Tetragonal NbRu5Si4 from first principles

The starting structure is a calculated one from the Alexandria database (agm006112430).

Method
We optimised the atoms and lattice with plane-wave r2SCAN in our DFT code, keeping the symmetry. We then ran the hybrid HSE06 (our DFT code) on the result. For comparison we relaxed it with PBEsol (our DFT code) and the machine-learned potential PET-OMAD-S.

Computing times, on virtual CPUs of a shared AMD EPYC server
Method | k-points | One run
r2SCAN (our DFT code) | 12×12×2 | 63 s on 1 CPU
r2SCAN (VASP) | 12×12×2 | not given
PBEsol (our DFT code) | 12×12×2 | 36 s on 1 CPU
OFR2 (VASP) | 12×12×2 | not given
TASK (VASP) | 12×12×2 | not given
HSE06 (our DFT code) | 11×11×2 | 60 s on 4 CPUs
PET-OMAD-S | n/a | under 1 s on 1 CPU
One run is the wall time to compute the 10-atom cell from scratch, at fixed geometry with those k-points, plus any analysis of its bands, orbitals and charges, which differs between methods.

HSE06 tends to make a metal's bands too wide and its moments too large, so a GGA is often nearer to measurement. The density of states is a broadened average over interpolated bands, and can be 20% or more from the value at the Fermi level itself.

Structure
The crystal is tetragonal (P4/mmm). Its primitive cell in fractional coordinates:
a, b, c = 2.906, 2.906, 15.417 Å; α, β, γ = 90°, 90°, 90°
Si 0 0 0.211
Si 0 0 0.789
Si 0 0 0.4043
Si 0 0 0.5957
Nb 0 0 0
Ru 0.5 0.5 0.5
Ru 0.5 0.5 0.1251
Ru 0.5 0.5 0.8749
Ru 0.5 0.5 0.3124
Ru 0.5 0.5 0.6876

Properties
Formation energy (eV/atom): r2SCAN gives −0.610, PBEsol gives −0.646, PET-OMAD-S gives −0.652
Volume per atom (Å³): r2SCAN gives 13.02, PBEsol gives 12.92, PET-OMAD-S gives 12.91
Bulk modulus (GPa): PBEsol gives 271, PET-OMAD-S gives 243
Density of states at E_F (states/eV per atom): r2SCAN gives 0.34, HSE06 gives 0.27, PBEsol gives 0.36
Shear modulus (GPa): PBEsol gives 103, PET-OMAD-S gives 94
Debye temperature from elasticity (K): PBEsol gives 477, PET-OMAD-S gives 456
Highest phonon at Γ (cm⁻¹): PBEsol gives 458, PET-OMAD-S gives 443

It has no band gap in r2SCAN, and the states at the Fermi level are mainly Ru d and Nb d. It has none in HSE06 either. With 16×16×3 k-points in place of 12×12×2, r2SCAN gives a density of states at E_F of 0.38 states/eV per atom.

Stability
At 0 K, PBEsol finds no imaginary vibration at the zone centre.